Relaxed structures from a DFT study of interstitial W in AlF3 (R-3c)

They can include metastable forms and reference structures, such as a clean host or a free molecule. Learned potentials proposed many of the starting structures, and made any amorphous part.

A periodic cell (Al38F114W, atomic moments summing to 1.8 μB), relaxed in r2SCAN:
153
Lattice="0 0 -12.4844 7.326 9.8692 4.1615 12.21 -1.4099 -4.1615" pbc="T T T"
F 12.591 -0.001 -15.632
Al 12.215 1.39 -14.575
F 11.189 0.297 -13.563
F 13.69 1.032 -13.578
F 8.756 1.114 -13.559
F 6.324 0.292 -13.537
F 11.894 2.697 -13.416
Al 4.875 -0.045 -12.521
Al 9.736 0.03 -12.546
Al 19.502 8.439 -12.482
Al 12.367 4.074 -12.372
F 10.684 -1.06 -11.496
F 3.423 -0.353 -11.51
F 8.313 -0.286 -11.492
F 5.259 1.39 -11.484
F 10.194 1.424 -11.484
F 15.626 7.364 -11.47
F 18.047 8.144 -11.458
F 3.41 3.114 -11.434
F 8.306 3.131 -11.376
F 5.79 3.889 -11.421
F 10.848 3.865 -11.395
F 15.622 3.866 -11.417
F 13.255 2.983 -11.342
F 12.861 5.476 -11.317
Al 12.1 -1.337 -10.486
Al 4.846 2.781 -10.398
Al 9.804 2.818 -10.405
Al 17.042 7.059 -10.434
Al 14.697 2.767 -10.323
Al 12.33 6.933 -10.325
F 2.043 -0.012 -9.367
F 6.946 0.03 -9.39
F 11.724 0.077 -9.428
F 3.899 1.711 -9.355
F 8.838 1.727 -9.362
F 6.36 2.494 -9.446
F 11.239 2.506 -9.354
F 9.377 4.218 -9.353
F 16.105 5.956 -9.352
F 8.757 6.674 -9.374
F 11.825 8.377 -9.377
F 16.597 8.48 -9.405
F 13.694 1.716 -9.266
F 4.411 4.184 -9.334
F 14.247 4.206 -9.318
F 6.284 5.894 -9.3
F 11.292 5.909 -9.254
F 13.743 6.728 -9.307
Al 7.39 1.462 -8.374
Al 2.449 1.401 -8.327
Al 12.198 1.415 -8.302
Al 4.835 5.594 -8.289
Al 9.777 5.627 -8.311
Al 14.694 5.616 -8.278
F 0.961 1.103 -7.353
F 5.937 1.235 -7.373
F 3.507 0.349 -7.339
F 13.153 0.296 -7.279
F 8.324 0.393 -7.254
F 10.754 1.093 -7.28
F 7.79 2.872 -7.322
F 5.849 4.514 -7.268
F 8.314 5.32 -7.305
F 13.234 5.302 -7.262
F 5.261 7.031 -7.279
F 10.166 7.049 -7.289
F 15.147 7.056 -7.283
F 8.306 8.807 -7.259
F 13.229 8.79 -7.288
F 2.897 2.778 -7.239
F 12.592 2.818 -7.236
F 15.65 4.539 -7.239
F 10.752 4.575 -7.216
Al 5.024 0.144 -6.364
Al 7.321 4.254 -6.254
Al 9.77 8.463 -6.259
Al 14.697 8.492 -6.281
Al 9.759 0.05 -6.211
Al 12.202 4.25 -6.205
F 6.427 -0.266 -5.263
F 4.565 1.528 -5.32
F 6.826 5.715 -5.312
F 13.744 7.371 -5.262
F 6.277 8.197 -5.256
F 11.285 8.166 -5.317
F 11.2 -0.348 -5.214
F 6.366 3.206 -5.154
F 3.922 3.934 -5.155
F 8.745 3.947 -5.206
F 13.644 3.863 -5.206
F 16.691 5.65 -5.192
F 11.838 5.698 -5.186
F 8.749 7.417 -5.198
F 18.469 7.488 -5.202
F 16.095 8.159 -5.203
F 9.388 1.466 -5.147
F 11.191 3.258 -5.097
Al 14.638 2.761 -4.188
Al 7.229 7.109 -4.248
Al 12.332 7.15 -4.246
Al 4.909 2.819 -4.148
Al 9.739 2.945 -4.076
Al 17.081 7.071 -4.143
F 8.156 5.947 -3.28
F 12.854 8.614 -3.256
F 2.669 -0.166 -3.205
F 3.439 2.358 -3.199
F 5.828 6.715 -3.158
F 7.648 8.513 -3.194
F 7.739 -0.007 -3.112
F 5.878 1.719 -3.122
F 8.27 2.513 -3.111
F 13.205 2.452 -3.15
F 5.294 4.203 -3.08
F 15.058 4.199 -3.14
F 13.239 6.02 -3.108
F 15.644 6.706 -3.126
F 10.98 7.085 -3.146
F 17.48 8.482 -3.097
F 10.752 1.86 -3.037
F 9.994 4.388 -3.032
Al 2.412 1.282 -2.158
Al 7.3 1.406 -2.08
Al 4.879 5.633 -2.056
Al 14.673 5.598 -2.088
Al 9.175 5.814 -1.886
F 3.867 0.951 -1.144
F 2.06 2.75 -1.087
F 14.219 7.042 -1.056
W 11.135 7.05 -1.052
F 11.392 9.058 -1.125
F 8.636 9.65 -1.143
F 1.395 0.285 -1.042
F 6.825 2.75 -0.973
F 13.766 4.481 -0.986
F 3.862 4.551 -1.031
F 11.406 5.033 -0.957
F 6.266 5.22 -1.014
F 16.107 5.285 -1.05
F 8.023 7.051 -1.042
F 16.105 8.811 -1.021
F 8.636 4.451 -0.943
Al 9.177 8.309 -0.178
Al 14.657 8.478 -0.021
Al 7.227 4.157 0.09
F 13.228 8.061 1.011
F 7.657 5.581 1.121
F 10.975 6.993 1.061
F 5.829 7.375 1.089
F 8.149 8.15 1.205
Al 7.231 6.985 2.173
F 6.818 8.385 3.227

A periodic cell (Al38F114W, charge -2, atomic moments summing to 1.8 μB), relaxed in r2SCAN:
153
Lattice="0 0 -12.4844 7.326 9.8692 4.1615 12.21 -1.4099 -4.1615" pbc="T T T"
F 12.548 -0.068 -15.689
F 6.324 0.343 -13.477
F 8.725 1.071 -13.489
F 13.703 1.15 -13.46
F 11.193 0.283 -13.429
F 11.608 2.954 -13.152
Al 4.891 0.02 -12.461
Al 9.752 0.005 -12.44
Al 12.233 4.34 -12.292
F 3.442 -0.272 -11.457
F 15.652 3.87 -11.455
F 18.19 7.886 -11.503
F 10.748 -1.068 -11.38
F 8.312 -0.328 -11.441
F 5.351 1.411 -11.427
F 10.163 1.435 -11.41
F 8.355 3.158 -11.417
F 13.238 3.2 -11.351
F 5.931 3.893 -11.419
F 15.671 7.419 -11.432
F 12.8 5.666 -11.279
F 10.791 4.058 -11.213
Al 4.894 2.818 -10.392
Al 14.67 2.808 -10.372
Al 9.773 2.856 -10.357
Al 17.095 7.04 -10.391
Al 12.229 7.087 -10.352
F 1.965 0.038 -9.384
F 6.907 0.053 -9.39
F 3.919 1.74 -9.355
F 4.455 4.238 -9.378
F 14.288 4.245 -9.354
F 6.303 5.99 -9.352
F 11.188 6.034 -9.359
F 8.75 6.714 -9.364
F 11.821 -0.012 -9.341
F 13.661 1.739 -9.337
F 8.761 1.768 -9.335
F 6.335 2.518 -9.35
F 11.197 2.455 -9.349
F 9.3 4.234 -9.286
F 16.077 6.004 -9.342
F 13.657 6.782 -9.282
F 16.687 8.444 -9.334
F 11.786 8.489 -9.342
Al 2.397 1.487 -8.36
Al 7.325 1.43 -8.312
Al 12.214 1.414 -8.297
Al 4.862 5.628 -8.328
Al 14.662 5.641 -8.289
Al 9.771 5.676 -8.297
F 8.313 0.305 -7.321
F 13.22 0.331 -7.262
F 3.426 0.376 -7.299
F 10.759 1.011 -7.32
F 1.008 1.07 -7.254
F 5.888 1.101 -7.284
F 7.749 2.833 -7.271
F 12.639 2.832 -7.332
F 5.879 4.546 -7.306
F 15.739 4.586 -7.295
F 10.824 4.659 -7.332
F 13.255 5.248 -7.314
F 8.317 5.344 -7.269
F 10.173 7.123 -7.302
F 8.371 8.789 -7.333
F 13.209 8.794 -7.258
F 2.916 2.814 -7.211
F 5.254 6.986 -7.235
F 15.084 7.051 -7.235
Al 4.853 0.022 -6.271
Al 7.296 4.253 -6.25
Al 0.017 0 -6.238
Al 9.74 -0.006 -6.246
Al 12.201 4.232 -6.158
Al 9.771 8.52 -6.237
Al 14.661 8.482 -6.226
F 10.929 3.002 -5.674
F 11.82 6.044 -5.599
F 13.934 3.778 -5.507
F 11.212 -0.404 -5.282
F 9.211 1.387 -5.269
F 6.292 -0.358 -5.237
F 4.461 1.417 -5.2
F 6.296 3.156 -5.215
F 3.896 3.921 -5.17
F 8.673 3.962 -5.191
F 16.682 5.643 -5.209
F 6.852 5.67 -5.227
F 8.768 7.411 -5.22
F 18.544 7.377 -5.195
F 6.315 8.114 -5.179
F 16.12 8.148 -5.213
F 11.203 8.313 -5.188
F 13.715 7.477 -5.129
F 12.152 4.337 -4.302
Al 4.886 2.822 -4.152
Al 9.69 2.831 -4.228
Al 14.763 2.831 -4.235
Al 7.36 7.044 -4.162
Al 17.103 7.05 -4.169
Al 12.191 7.117 -4.231
F 2.857 -0.033 -3.153
F 9.927 0.201 -3.153
F 8.185 2.441 -3.201
F 15.16 4.33 -3.22
F 8.344 5.945 -3.163
F 10.79 6.714 -3.228
F 7.551 -0.02 -3.105
F 5.809 1.751 -3.063
F 3.434 2.487 -3.145
F 13.472 2.605 -3.123
F 5.359 4.239 -3.137
F 13.25 6.101 -3.115
F 5.935 6.727 -3.105
F 15.686 6.751 -3.107
F 17.514 8.443 -3.127
F 7.752 8.467 -3.132
F 12.614 8.51 -3.15
W 11.496 3.447 -2.667
Al 11.282 1.01 -2.573
Al 9.842 5.442 -2.186
Al 2.462 1.381 -2.104
Al 7.301 1.408 -2.079
Al 4.942 5.646 -2.087
Al 14.656 5.649 -2.103
F 1.458 0.289 -1.079
F 3.907 1.058 -1.071
F 13.628 4.561 -1.056
F 9.408 6.998 -1.117
F 11.208 8.802 -1.062
F 16.05 8.775 -1.066
F 2.09 2.757 -1.025
F 6.895 2.819 -1.024
F 4.036 4.513 -1.047
F 8.753 4.589 -0.965
F 6.361 5.328 -1.028
F 16.077 5.299 -1.043
F 14.238 7.026 -1.011
F 8.765 9.487 -1.046
F 11.353 5.514 -0.809
Al 9.789 8.381 -0.054
Al 7.343 4.218 0.009
Al 14.632 8.46 -0.008
F 3.558 3.169 0.987
F 5.898 7.356 1.016
F 8.355 8.049 0.992
F 13.198 8.105 1.032
F 7.757 5.601 1.083
F 10.807 7.386 1.055
Al 7.333 7.013 2.053
F 6.917 8.432 3.034
Al 7.339 9.799 4.088

A periodic cell (Al38F114W, charge -1, atomic moments summing to 1 μB), relaxed in r2SCAN:
153
Lattice="0 0 -12.4844 7.326 9.8692 4.1615 12.21 -1.4099 -4.1615" pbc="T T T"
F 12.645 -0.009 -15.595
Al 12.187 1.414 -14.584
F 8.745 0.985 -13.605
F 13.63 1.118 -13.552
F 6.276 0.305 -13.522
F 11.204 0.311 -13.539
F 11.694 2.747 -13.469
F 16.325 5.059 -13.544
Al 4.862 -0.018 -12.47
Al 9.759 -0.024 -12.514
Al 12.102 4.158 -12.415
F 8.31 -0.339 -11.491
F 10.148 1.399 -11.469
F 5.88 3.866 -11.461
F 10.787 -1.06 -11.446
F 3.421 -0.309 -11.424
F 5.316 1.388 -11.45
F 3.447 3.127 -11.428
F 8.295 3.123 -11.429
F 13.192 3.14 -11.412
F 10.682 3.879 -11.411
F 15.708 3.884 -11.436
F 12.523 5.584 -11.362
F 18.163 8.087 -11.442
F 15.862 7.154 -11.346
Al 12.233 -1.375 -10.433
Al 4.884 2.789 -10.417
Al 9.727 2.787 -10.387
Al 14.681 2.843 -10.426
Al 12.126 7.009 -10.323
Al 17.218 6.963 -10.333
F 1.944 0.018 -9.397
F 6.93 -0.011 -9.353
F 11.811 0.044 -9.396
F 3.863 1.702 -9.393
F 13.705 1.752 -9.378
F 6.361 2.441 -9.404
F 11.235 2.501 -9.43
F 14.244 4.241 -9.379
F 8.79 6.706 -9.362
F 13.639 6.687 -9.37
F 8.781 1.715 -9.344
F 4.55 4.103 -9.276
F 9.303 4.193 -9.325
F 6.464 5.878 -9.308
F 11.173 5.911 -9.307
F 16.187 5.917 -9.254
F 16.735 8.395 -9.336
F 11.691 8.387 -9.231
Al 2.402 1.449 -8.386
Al 12.268 1.459 -8.372
Al 7.331 1.4 -8.313
Al 5.004 5.525 -8.265
Al 9.736 5.61 -8.286
Al 14.671 5.637 -8.324
F 3.36 0.367 -7.353
F 10.819 1.208 -7.371
F 8.377 0.354 -7.302
F 13.223 0.383 -7.281
F 0.989 1.118 -7.317
F 5.847 1.116 -7.335
F 2.861 2.844 -7.324
F 7.774 2.8 -7.255
F 12.659 2.868 -7.327
F 10.752 4.539 -7.258
F 8.31 5.293 -7.254
F 13.207 5.323 -7.312
F 10.167 7.035 -7.264
F 15.056 7.05 -7.284
F 8.332 8.772 -7.315
F 13.206 8.799 -7.254
F 5.917 4.441 -7.212
F 15.639 4.564 -7.247
F 5.497 6.916 -7.177
Al 4.755 0.107 -6.311
Al 9.905 0.124 -6.338
Al 9.735 8.469 -6.255
Al 7.351 4.199 -6.186
Al 12.229 4.257 -6.244
Al 14.666 8.46 -6.243
F 11.358 -0.25 -5.277
F 4.338 1.553 -5.296
F 9.454 1.559 -5.338
F 11.76 5.707 -5.271
F 18.596 7.375 -5.264
F 16.17 8.16 -5.307
F 9.021 -0.761 -5.164
F 6.095 -0.113 -5.192
F 14.235 1.434 -5.169
F 11.245 3.227 -5.156
F 8.783 3.946 -5.163
F 13.649 3.906 -5.238
F 3.898 3.959 -5.202
F 6.913 5.63 -5.17
F 16.725 5.667 -5.218
F 8.78 7.369 -5.185
F 13.64 7.426 -5.18
F 6.423 8.144 -5.151
F 11.168 8.176 -5.224
F 6.348 3.13 -5.15
Al 9.787 2.836 -4.16
Al 4.861 2.851 -4.161
Al 12.152 7.101 -4.2
Al 17.195 7.107 -4.229
Al 14.667 2.894 -4.106
Al 7.359 7.035 -4.121
F 7.564 -0.097 -3.182
F 8.324 2.395 -3.189
F 13.07 5.989 -3.176
F 15.87 6.955 -3.171
F 12.525 8.541 -3.164
F 17.701 8.593 -3.234
F 2.841 0.031 -3.095
F 5.825 1.748 -3.123
F 10.757 1.725 -3.137
F 3.433 2.518 -3.118
F 13.169 2.481 -3.13
F 10.167 4.218 -3.087
F 15.072 4.224 -3.146
F 5.313 4.252 -3.133
F 8.316 5.957 -3.088
F 5.909 6.716 -3.108
F 10.711 6.716 -3.144
F 7.812 8.471 -3.115
Al 7.291 1.319 -2.147
Al 2.44 1.454 -2.055
Al 4.872 5.641 -2.061
Al 9.742 5.642 -2.058
Al 13.835 6.161 -1.589
F 6.927 2.763 -1.073
F 3.887 4.539 -1.062
F 11.043 8.991 -1.071
F 1.47 0.328 -1.031
F 3.879 1.065 -1.041
F 13.426 4.525 -1.027
F 8.717 4.552 -1.047
F 11.078 5.206 -0.984
F 6.313 5.274 -1.044
F 9.342 7.072 -1.029
W 15.911 7.068 -1.03
F 8.713 9.576 -1.004
F 12.567 7.183 -0.924
Al 14.072 8.383 -0.147
Al 0.019 0.019 -0.022
Al 7.303 4.184 -0.016
Al 9.737 8.491 0.025
F 7.756 5.61 1.026
F 5.955 7.409 1.03
F 10.711 7.4 1.091
F 8.326 8.126 1.062
F 13.031 8.227 1.257
Al 7.345 7.01 2.085
F 6.882 8.451 3.116

A periodic cell (Al38F114W, charge +1, atomic moments summing to 0.9 μB), relaxed in r2SCAN:
153
Lattice="0 0 -12.4844 7.326 9.8692 4.1615 12.21 -1.4099 -4.1615" pbc="T T T"
F 12.59 0.036 -15.608
Al 12.174 1.366 -14.502
F 6.312 0.308 -13.488
F 8.745 1.051 -13.49
F 13.666 1.103 -13.541
F 11.827 2.827 -13.523
F 11.237 0.297 -13.429
F 16.11 5.338 -13.437
Al 4.877 0.003 -12.457
Al 12.216 4.229 -12.45
Al 9.758 -0.02 -12.445
F 3.42 -0.302 -11.459
F 10.76 -1.102 -11.41
F 8.323 -0.348 -11.414
F 5.345 1.39 -11.399
F 10.182 1.397 -11.416
F 3.479 3.049 -11.353
F 8.341 3.152 -11.447
F 13.246 3.179 -11.433
F 5.903 3.89 -11.413
F 10.786 3.869 -11.437
F 15.69 3.886 -11.414
F 12.612 5.65 -11.439
F 15.666 7.376 -11.432
F 18.097 8.144 -11.439
Al 9.756 2.819 -10.391
Al 14.67 2.812 -10.385
Al 12.22 7.067 -10.392
Al 17.12 7.059 -10.403
Al 4.944 2.792 -10.336
F 1.954 0.063 -9.381
F 13.63 1.722 -9.387
F 9.314 4.273 -9.41
F 16.143 5.968 -9.355
F 13.692 6.719 -9.404
F 8.744 6.775 -9.363
F 6.889 -0.002 -9.342
F 11.762 -0.033 -9.349
F 3.915 1.728 -9.303
F 8.762 1.749 -9.342
F 6.364 2.489 -9.322
F 11.183 2.474 -9.339
F 4.499 4.221 -9.325
F 14.257 4.226 -9.338
F 6.332 5.983 -9.347
F 11.197 6.007 -9.344
F 11.794 8.465 -9.344
F 16.678 8.45 -9.346
Al 9.713 5.696 -8.36
Al 2.445 1.416 -8.305
Al 7.341 1.395 -8.292
Al 12.197 1.36 -8.341
Al 4.92 5.634 -8.281
Al 14.72 5.662 -8.35
F 12.683 2.802 -7.361
F 10.688 4.539 -7.384
F 13.215 5.403 -7.378
F 3.455 0.339 -7.25
F 8.33 0.288 -7.294
F 13.225 0.361 -7.258
F 1.006 1.079 -7.268
F 10.764 1.06 -7.257
F 2.872 2.823 -7.274
F 7.786 2.801 -7.257
F 15.684 4.566 -7.255
F 8.337 5.305 -7.273
F 5.354 7.049 -7.254
F 10.185 7.075 -7.263
F 15.079 7.051 -7.269
F 8.315 8.82 -7.29
F 13.197 8.783 -7.26
F 5.903 1.103 -7.241
F 5.924 4.559 -7.247
Al 12.185 4.27 -6.58
Al 9.741 -0.053 -6.245
Al 4.888 0.053 -6.181
Al 7.359 4.207 -6.221
Al 9.743 8.519 -6.247
Al 14.632 8.457 -6.226
F 6.327 -0.306 -5.155
F 11.165 -0.331 -5.193
F 4.448 1.438 -5.164
F 14.308 1.464 -5.176
F 6.343 3.144 -5.175
F 8.808 3.792 -5.198
F 3.886 3.89 -5.179
F 6.98 5.621 -5.173
F 16.688 5.599 -5.191
F 8.794 7.425 -5.188
F 13.563 7.416 -5.193
F 18.526 7.361 -5.201
F 6.351 8.129 -5.204
F 16.047 8.079 -5.18
F 9.144 1.253 -5.135
F 11.176 8.386 -5.139
F 11.152 2.579 -4.983
F 14.15 4.027 -5.037
F 11.395 5.991 -5.044
Al 12.192 -1.393 -4.17
W 12.231 4.221 -4.18
Al 17.094 7.023 -4.17
Al 7.358 7.063 -4.166
Al 9.628 2.615 -4.111
Al 4.901 2.833 -4.133
Al 14.918 2.769 -4.099
Al 12.128 7.291 -4.125
F 13.194 2.497 -3.196
F 10.245 4.248 -3.211
F 13.214 5.932 -3.218
F 2.863 0.025 -3.092
F 7.755 -0.002 -3.094
F 5.873 1.735 -3.08
F 3.461 2.514 -3.096
F 5.359 4.246 -3.132
F 8.399 5.999 -3.125
F 5.93 6.718 -3.127
F 15.651 6.653 -3.128
F 17.514 8.428 -3.128
F 7.776 8.458 -3.112
F 8.249 2.519 -3.048
F 12.715 8.523 -3.045
F 10.615 1.685 -2.888
F 15.216 4.125 -2.919
F 10.818 6.859 -2.926
Al 2.458 1.438 -2.06
Al 4.949 5.636 -2.081
Al 7.328 9.852 -2.076
Al 7.29 1.383 -2.022
Al 14.716 5.62 -2.022
Al 9.758 5.696 -2.021
F 8.785 4.539 -1.061
F 6.41 5.335 -1.058
F 14.199 7.045 -1.064
F 16.075 8.705 -1.059
F 1.422 0.396 -1.018
F 3.891 1.09 -1.02
F 6.879 2.807 -0.994
F 4.128 4.459 -0.966
F 13.623 4.592 -1.049
F 11.198 5.266 -1.049
F 9.311 7.048 -0.958
F 11.199 8.826 -1.005
F 8.757 9.538 -1.025
Al 7.337 4.23 0.013
Al 9.763 8.487 0.037
Al 14.656 8.453 0.013
F 5.878 7.367 1.045
F 13.219 8.123 1.037
F 7.764 5.646 1.051
F 10.775 7.412 1.067
F 8.317 8.156 1.059
Al 7.308 7.066 2.076
F 6.881 8.481 3.115

A periodic cell (Al38F114W, charge +3, atomic moments summing to 2.9 μB), relaxed in r2SCAN:
153
Lattice="0 0 -12.4844 7.326 9.8692 4.1615 12.21 -1.4099 -4.1615" pbc="T T T"
F 12.613 0.036 -15.609
Al 12.175 1.296 -14.453
F 11.809 2.83 -13.567
F 6.296 0.298 -13.465
F 11.155 0.294 -13.485
F 8.738 1.062 -13.487
F 13.651 1.071 -13.513
F 16.147 5.285 -13.484
Al 4.86 -0.005 -12.439
Al 9.72 -0.032 -12.43
Al 12.21 4.23 -12.426
F 13.246 3.17 -11.45
F 12.61 5.658 -11.45
F 10.761 -1.105 -11.429
F 3.407 -0.322 -11.44
F 8.296 -0.329 -11.403
F 5.318 1.387 -11.383
F 10.184 1.391 -11.42
F 3.467 3.09 -11.351
F 8.329 3.155 -11.425
F 5.869 3.886 -11.407
F 10.774 3.864 -11.45
F 15.682 3.895 -11.421
F 15.668 7.384 -11.435
F 18.091 8.163 -11.442
Al 9.753 2.801 -10.383
Al 14.676 2.817 -10.384
Al 12.201 7.073 -10.383
Al 17.117 7.065 -10.407
Al 4.943 2.784 -10.314
F 1.998 0.014 -9.355
F 11.749 -0.04 -9.367
F 13.633 1.736 -9.376
F 9.337 4.245 -9.377
F 16.139 5.968 -9.366
F 13.658 6.711 -9.376
F 8.741 6.765 -9.366
F 6.874 -0.028 -9.307
F 3.898 1.726 -9.305
F 8.765 1.733 -9.329
F 6.362 2.485 -9.303
F 11.201 2.481 -9.333
F 4.48 4.218 -9.326
F 14.23 4.232 -9.334
F 6.342 5.966 -9.338
F 11.199 5.979 -9.334
F 16.648 8.445 -9.338
F 11.77 8.462 -9.33
Al 12.205 1.336 -8.366
Al 9.706 5.682 -8.366
Al 14.719 5.674 -8.366
Al 2.457 1.394 -8.279
Al 7.343 1.393 -8.278
Al 4.937 5.615 -8.269
F 8.344 0.293 -7.278
F 13.232 0.348 -7.268
F 1.003 1.068 -7.274
F 10.792 1.067 -7.261
F 2.872 2.816 -7.263
F 12.697 2.777 -7.305
F 10.707 4.535 -7.306
F 15.657 4.584 -7.261
F 8.337 5.287 -7.268
F 13.224 5.378 -7.306
F 10.18 7.039 -7.26
F 5.345 7.051 -7.266
F 15.061 7.056 -7.267
F 8.293 8.805 -7.294
F 3.468 0.32 -7.245
F 5.908 1.092 -7.222
F 7.797 2.793 -7.22
F 5.905 4.53 -7.241
F 13.172 8.77 -7.221
Al 12.209 4.23 -6.573
Al 9.771 -0.066 -6.27
Al 9.709 8.489 -6.27
Al 4.886 0.069 -6.153
Al 7.33 4.214 -6.223
Al 14.636 8.465 -6.223
F 11.189 -0.315 -5.199
F 9.296 1.348 -5.212
F 14.22 1.469 -5.163
F 11.251 3.115 -5.178
F 3.885 3.906 -5.168
F 8.814 3.871 -5.163
F 13.655 3.957 -5.177
F 6.951 5.628 -5.178
F 11.725 5.618 -5.178
F 16.657 5.619 -5.2
F 18.53 7.347 -5.215
F 8.784 7.387 -5.199
F 13.598 7.351 -5.163
F 6.351 8.146 -5.215
F 16.05 8.087 -5.178
F 11.17 8.194 -5.212
F 6.325 -0.307 -5.145
F 4.436 1.448 -5.142
F 6.356 3.149 -5.145
Al 17.106 7.027 -4.18
Al 7.34 7.072 -4.179
Al 9.564 2.659 -4.138
Al 14.893 2.724 -4.138
Al 4.891 2.844 -4.116
Al 12.173 7.306 -4.139
W 12.21 4.229 -3.729
F 2.893 0.03 -3.08
F 7.757 0.024 -3.084
F 5.868 1.75 -3.061
F 10.789 1.802 -3.125
F 3.451 2.537 -3.059
F 13.221 2.526 -3.095
F 10.229 4.206 -3.095
F 15.023 4.213 -3.124
F 5.343 4.26 -3.116
F 8.377 5.978 -3.125
F 13.18 5.957 -3.095
F 5.921 6.745 -3.131
F 10.818 6.674 -3.126
F 15.64 6.676 -3.125
F 7.792 8.449 -3.118
F 17.532 8.419 -3.131
F 8.268 2.502 -3.028
F 12.684 8.507 -3.028
Al 2.455 1.422 -2.062
Al 4.939 5.677 -2.108
Al 7.328 9.843 -2.084
Al 7.265 1.378 -1.991
Al 9.686 5.727 -1.969
Al 14.769 5.667 -1.968
F 13.623 4.584 -1.083
F 11.197 5.278 -1.083
F 1.42 0.387 -1.017
F 3.865 1.111 -0.984
F 6.87 2.812 -0.983
F 3.953 4.559 -1.049
F 8.754 4.561 -1.029
F 6.339 5.313 -1.032
F 9.329 7.113 -1.001
F 14.225 7.057 -1.029
F 11.203 8.82 -1.002
F 16.083 8.773 -1.032
F 8.757 9.559 -1.015
Al 7.304 4.225 0.044
Al 14.659 8.481 0.044
Al 19.51 8.461 -0.019
Al 9.764 8.518 0.054
F 7.75 5.647 1.049
F 5.864 7.356 1.042
F 10.764 7.405 1.064
F 13.219 8.129 1.06
F 8.315 8.153 1.055
Al 7.302 7.062 2.077
F 6.865 8.478 3.106

A periodic cell (Al38F114W, charge +5, atomic moments summing to 1 μB), relaxed in r2SCAN:
153
Lattice="0 0 -12.4844 7.326 9.8692 4.1615 12.21 -1.4099 -4.1615" pbc="T T T"
F 12.562 0.162 -15.687
Al 12.088 1.279 -14.432
F 13.63 1.106 -13.58
F 11.148 0.207 -13.501
F 6.294 0.27 -13.457
F 8.747 1.073 -13.53
F 16.207 5.301 -13.458
F 11.779 2.751 -13.44
Al 4.836 0.002 -12.46
Al 9.704 -0.041 -12.458
Al 12.332 4.089 -12.338
F 12.526 5.66 -11.594
F 3.36 -0.306 -11.499
F 10.197 1.401 -11.47
F 10.776 3.891 -11.523
F 15.654 7.372 -11.492
F 18.055 8.213 -11.499
F 10.727 -1.109 -11.431
F 8.278 -0.263 -11.437
F 5.271 1.4 -11.401
F 8.302 3.133 -11.417
F 13.293 3.076 -11.366
F 5.784 3.897 -11.427
F 15.698 3.879 -11.418
F 3.375 3.103 -11.307
Al 17.103 7.09 -10.466
Al 9.756 2.785 -10.407
Al 12.196 7.08 -10.415
Al 4.908 2.775 -10.305
Al 14.752 2.776 -10.339
F 13.663 6.662 -9.463
F 11.783 -0.056 -9.377
F 1.96 0.035 -9.395
F 8.771 1.708 -9.359
F 11.235 2.48 -9.38
F 9.36 4.238 -9.421
F 11.21 5.975 -9.365
F 16.165 5.96 -9.424
F 8.748 6.765 -9.413
F 16.606 8.442 -9.367
F 11.775 8.466 -9.352
F 6.844 -0.074 -9.323
F 3.878 1.71 -9.312
F 13.687 1.721 -9.317
F 6.356 2.466 -9.345
F 4.473 4.216 -9.321
F 14.257 4.209 -9.338
F 6.363 5.952 -9.348
Al 12.208 1.327 -8.377
Al 9.698 5.68 -8.408
Al 14.757 5.678 -8.425
Al 2.436 1.396 -8.3
Al 7.335 1.376 -8.318
Al 4.97 5.602 -8.257
F 15.082 7.094 -7.362
F 3.461 0.294 -7.269
F 8.322 0.251 -7.334
F 0.982 1.081 -7.309
F 5.885 1.085 -7.258
F 10.763 1.072 -7.314
F 2.891 2.786 -7.254
F 7.785 2.764 -7.257
F 10.717 4.526 -7.347
F 15.687 4.603 -7.297
F 8.344 5.258 -7.303
F 13.281 5.392 -7.332
F 5.382 7.057 -7.283
F 10.149 7.053 -7.294
F 8.225 8.851 -7.323
F 13.21 0.367 -7.238
F 12.688 2.76 -7.245
F 5.902 4.496 -7.247
F 13.149 8.775 -7.223
Al 12.235 4.262 -6.646
Al 9.759 -0.101 -6.346
Al 7.329 4.188 -6.257
Al 9.643 8.527 -6.347
Al 14.675 8.485 -6.304
Al 4.875 0.127 -6.139
F 11.171 -0.301 -5.268
F 9.272 1.293 -5.273
F 11.718 5.596 -5.328
F 13.64 7.319 -5.251
F 18.548 7.319 -5.254
F 6.35 8.209 -5.28
F 11.143 8.279 -5.285
F 6.33 -0.28 -5.169
F 8.811 3.794 -5.224
F 6.973 5.629 -5.22
F 16.673 5.609 -5.233
F 8.789 7.404 -5.236
F 16.056 8.072 -5.233
F 4.406 1.485 -5.14
F 14.153 1.597 -5.112
F 6.38 3.127 -5.138
F 3.952 3.93 -5.15
F 11.278 3.296 -5.012
F 13.422 4.142 -4.991
Al 7.299 7.122 -4.275
Al 12.261 7.552 -4.292
Al 12.15 -1.367 -4.235
Al 9.436 2.542 -4.163
Al 17.12 7.014 -4.224
Al 4.91 2.845 -4.092
Al 14.964 2.776 -4.136
W 11.942 4.573 -3.633
F 10.983 6.45 -3.415
F 10.028 4.198 -3.234
F 13.262 5.935 -3.213
F 8.347 6.01 -3.177
F 5.929 6.767 -3.185
F 17.549 8.4 -3.19
F 7.789 8.457 -3.175
F 7.756 0.029 -3.114
F 2.86 0.072 -3.084
F 10.661 1.823 -3.075
F 12.865 2.956 -3.062
F 15.057 4.202 -3.099
F 5.394 4.259 -3.112
F 15.649 6.654 -3.147
F 5.824 1.713 -3.041
F 8.164 2.523 -3.039
F 3.437 2.593 -3.038
F 12.682 8.493 -2.983
Al 4.971 5.695 -2.156
Al 2.439 1.472 -2.056
Al 7.319 9.839 -2.118
Al 7.232 1.349 -1.983
Al 9.477 5.647 -1.975
Al 14.857 5.649 -1.936
F 11.392 5.04 -1.711
F 13.662 4.548 -1.063
F 3.949 4.601 -1.094
F 6.384 5.303 -1.071
F 9.564 7.048 -1.066
F 14.202 7.035 -1.082
F 16.072 8.741 -1.092
F 8.773 9.499 -1.081
F 1.419 0.446 -1.003
F 3.852 1.157 -0.992
F 6.839 2.787 -0.967
F 8.793 4.462 -0.989
F 11.226 8.858 -0.992
Al 14.654 8.486 0.003
Al 7.242 4.18 0.08
Al 9.788 8.558 0.052
F 7.737 5.618 1.02
F 5.859 7.335 1.015
F 8.318 8.095 0.962
F 13.215 8.115 1.011
F 10.756 7.433 1.059
Al 7.299 7.054 2.049
F 6.884 8.499 3.047
